Relaxed structures: MnFe4Pt2Ni3

The amount of Cu in MnFe4Pt2Ni3 was varied, by putting it in place of one Ni atom (site 3 of 3) in cells of 50 and 20 atoms. In each cell the atoms and the lattice relaxed.

MnFe4Pt2Ni3 (P4mm), spin-polarized, relaxed in r2SCAN:
{"group": "P4mm", "cell": {"a": 2.69, "c": 17.385}, "sites": [["Fe", "1a", 0, 0, 0.0056], ["Fe", "1a", 0, 0, 0.3831], ["Fe", "1a", 0, 0, 0.6], ["Fe", "1a", 0, 0, 0.8171], ["Mn", "1a", 0, 0, 0.1941], ["Ni", "1b", 0.5, 0.5, 0.0982], ["Ni", "1b", 0.5, 0.5, 0.2891], ["Ni", "1b", 0.5, 0.5, 0.9128], ["Pt", "1b", 0.5, 0.5, 0.491], ["Pt", "1b", 0.5, 0.5, 0.709]]}

MnFe4Pt2Ni3 (P4mm), spin-polarized, relaxed in PBEsol:
{"group": "P4mm", "cell": {"a": 2.625, "c": 17.536}, "sites": [["Fe", "1a", 0, 0, 0.005], ["Fe", "1a", 0, 0, 0.3835], ["Fe", "1a", 0, 0, 0.6002], ["Fe", "1a", 0, 0, 0.8169], ["Mn", "1a", 0, 0, 0.1943], ["Ni", "1b", 0.5, 0.5, 0.0984], ["Ni", "1b", 0.5, 0.5, 0.2895], ["Ni", "1b", 0.5, 0.5, 0.9118], ["Pt", "1b", 0.5, 0.5, 0.4917], ["Pt", "1b", 0.5, 0.5, 0.7086]]}

Cu substituting for Ni (site 3 of 3) in MnFe4Pt2Ni3 (P4mm), 6.67% Cu, spin-polarized, relaxed in r2SCAN:
{"group": "P4", "cell": {"a": 6.009, "c": 17.44}, "sites": [["Cu", "1b", 0.5, 0.5, 0.9119], ["Fe", "1a", 0, 0, 0.0066], ["Fe", "1a", 0, 0, 0.3829], ["Fe", "1a", 0, 0, 0.5995], ["Fe", "1a", 0, 0, 0.8169], ["Fe", "4d", 0.1956, 0.6015, 0.8166], ["Fe", "4d", 0.1977, 0.6024, 0.0064], ["Fe", "4d", 0.1986, 0.6008, 0.3829], ["Fe", "4d", 0.2022, 0.599, 0.5999], ["Mn", "1a", 0, 0, 0.1943], ["Mn", "4d", 0.2013, 0.5991, 0.1941], ["Ni", "1b", 0.5, 0.5, 0.0961], ["Ni", "1b", 0.5, 0.5, 0.2901], ["Ni", "4d", 0.0989, 0.2999, 0.9132], ["Ni", "4d", 0.0999, 0.3001, 0.0994], ["Ni", "4d", 0.1001, 0.3002, 0.2885], ["Pt", "1b", 0.5, 0.5, 0.4898], ["Pt", "1b", 0.5, 0.5, 0.7114], ["Pt", "4d", 0.1, 0.3, 0.4909], ["Pt", "4d", 0.1002, 0.2999, 0.7082]]}

Cu substituting for Ni (site 3 of 3) in MnFe4Pt2Ni3 (P4mm), 6.67% Cu, spin-polarized, relaxed in PBEsol:
{"group": "P4", "cell": {"a": 5.881, "c": 17.5}, "sites": [["Cu", "1b", 0.5, 0.5, 0.9109], ["Fe", "1a", 0, 0, 0.0055], ["Fe", "1a", 0, 0, 0.3835], ["Fe", "1a", 0, 0, 0.6], ["Fe", "1a", 0, 0, 0.8164], ["Fe", "4d", 0.1966, 0.6012, 0.8163], ["Fe", "4d", 0.1985, 0.6007, 0.0056], ["Fe", "4d", 0.1997, 0.6002, 0.3836], ["Fe", "4d", 0.2007, 0.5995, 0.6001], ["Mn", "1a", 0, 0, 0.1946], ["Mn", "4d", 0.2006, 0.5996, 0.1943], ["Ni", "1b", 0.5, 0.5, 0.0978], ["Ni", "1b", 0.5, 0.5, 0.2899], ["Ni", "4d", 0.0977, 0.2992, 0.9119], ["Ni", "4d", 0.0998, 0.2999, 0.0991], ["Ni", "4d", 0.1001, 0.3001, 0.2895], ["Pt", "1b", 0.5, 0.5, 0.4915], ["Pt", "1b", 0.5, 0.5, 0.7095], ["Pt", "4d", 0.1, 0.3, 0.4917], ["Pt", "4d", 0.1001, 0.2999, 0.7081]]}

Cu substituting for Ni (site 3 of 3) in MnFe4Pt2Ni3 (P4mm), 16.7% Cu, spin-polarized, relaxed in r2SCAN:
20
Lattice="-2.6849 2.6849 0 -2.6849 -2.6849 0 2.6849 0 17.5094" pbc="T T T"
Fe -2.685 0 0.133
Fe 0 0 0.133
Ni -1.342 -1.342 1.757
Ni -1.342 1.342 1.753
Mn -2.685 0 3.409
Mn 0 0 3.409
Ni -1.342 -1.342 5.059
Ni -1.342 1.342 5.052
Fe -2.685 0 6.704
Fe 0 0 6.704
Pt -1.342 -1.342 8.591
Pt -1.342 1.342 8.592
Fe -2.685 0 10.496
Fe 0 0 10.496
Pt -1.342 -1.342 12.402
Pt -1.342 1.342 12.393
Fe -2.685 0 14.277
Fe 0 0 14.277
Cu -1.342 -1.342 15.964
Ni -1.342 1.342 15.985

Cu substituting for Ni (site 3 of 3) in MnFe4Pt2Ni3 (P4mm), 16.7% Cu, spin-polarized, relaxed in PBEsol:
20
Lattice="-2.6309 2.6309 0 -2.6309 -2.6309 0 2.6309 0 17.5376" pbc="T T T"
Fe -2.631 0 0.116
Fe 0 0 0.116
Ni -1.315 -1.315 1.744
Ni -1.315 1.315 1.738
Mn -2.631 0 3.414
Mn 0 0 3.414
Ni -1.315 -1.315 5.081
Ni -1.315 1.315 5.084
Fe -2.631 0 6.727
Fe 0 0 6.727
Pt -1.315 -1.315 8.618
Pt -1.315 1.315 8.618
Fe -2.631 0 10.517
Fe 0 0 10.517
Pt -1.315 -1.315 12.414
Pt -1.315 1.315 12.416
Fe -2.631 0 14.301
Fe 0 0 14.301
Cu -1.315 -1.315 15.98
Ni -1.315 1.315 15.997
